Relaxed structures: Ge3Si2C

In Ge3Si2C, every Ge atom was replaced by Sn or Pb. Each began in the structure of Ge3Si2C, and the atoms and the lattice relaxed within its symmetry.

Ge3Si2C (I-4m2), relaxed in PW91 (GPAW):
{"group": "I-4m2", "cell": {"a": 3.734, "c": 15.997}, "sites": [["C", "2a", 0, 0, 0], ["Ge", "2d", 0, 0.5, 0.75], ["Ge", "4f", 0, 0.5, 0.0674], ["Si", "4e", 0, 0, 0.3409]]}

Ge3Si2C (I-4m2), relaxed in PBE (CP2K):
{"group": "I-4m2", "cell": {"a": 3.736, "c": 16.007}, "sites": [["C", "2a", 0, 0, 0], ["Ge", "2d", 0, 0.5, 0.75], ["Ge", "4f", 0, 0.5, 0.0679], ["Si", "4e", 0, 0, 0.3408]]}

Sn3Si2C (I-4m2), relaxed in r2SCAN (our DFT code):
{"group": "I-4m2", "cell": {"a": 4.028, "c": 17.176}, "sites": [["C", "2a", 0, 0, 0], ["Si", "4e", 0, 0, 0.341], ["Sn", "2d", 0, 0.5, 0.75], ["Sn", "4f", 0, 0.5, 0.0675]]}

Sn3Si2C (I-4m2), relaxed in PBE (CP2K):
{"group": "I-4m2", "cell": {"a": 4.075, "c": 17.388}, "sites": [["C", "2a", 0, 0, 0], ["Si", "4e", 0, 0, 0.3409], ["Sn", "2d", 0, 0.5, 0.75], ["Sn", "4f", 0, 0.5, 0.068]]}

Pb3Si2C (I-4m2), relaxed in PW91 (GPAW):
{"group": "I-4m2", "cell": {"a": 4.211, "c": 18.077}, "sites": [["C", "2a", 0, 0, 0], ["Pb", "2d", 0, 0.5, 0.75], ["Pb", "4f", 0, 0.5, 0.0679], ["Si", "4e", 0, 0, 0.3403]]}

Pb3Si2C (I-4m2), relaxed in PBE (CP2K):
{"group": "I-4m2", "cell": {"a": 4.219, "c": 18.008}, "sites": [["C", "2a", 0, 0, 0], ["Pb", "2d", 0, 0.5, 0.75], ["Pb", "4f", 0, 0.5, 0.0687], ["Si", "4e", 0, 0, 0.3401]]}
